Relaxed structures: LaNiO2

In LaNiO2, one La atom in 8 was replaced by Y, Ba or Ce. All runs used one cell of 32 atoms, in which the atoms and the lattice relaxed.

Ba substituting for La in LaNiO2 (P4/mmm), 1 in 8, spin-polarized, relaxed in PBEsol:
{"group": "I4/mmm", "cell": {"a": 7.765, "c": 13.612}, "sites": [["Ba", "2a", 0, 0, 0], ["La", "2b", 0, 0, 0.5], ["La", "4c", 0, 0.5, 0], ["La", "4d", 0, 0.5, 0.25], ["La", "4e", 0, 0, 0.2496], ["Ni", "16m", 0.2497, 0.2497, 0.3712], ["O", "16n", 0, 0.2472, 0.3774], ["O", "16n", 0, 0.2596, 0.1324]]}

Ce substituting for La in LaNiO2 (P4/mmm), 1 in 8, spin-polarized, relaxed in PBEsol:
{"group": "I4/mmm", "cell": {"a": 7.758, "c": 13.346}, "sites": [["Ce", "2a", 0, 0, 0], ["La", "2b", 0, 0, 0.5], ["La", "4c", 0, 0.5, 0], ["La", "4d", 0, 0.5, 0.25], ["La", "4e", 0, 0, 0.2492], ["Ni", "16m", 0.2494, 0.2494, 0.1222], ["O", "16n", 0, 0.2459, 0.1216], ["O", "16n", 0, 0.2513, 0.374]]}
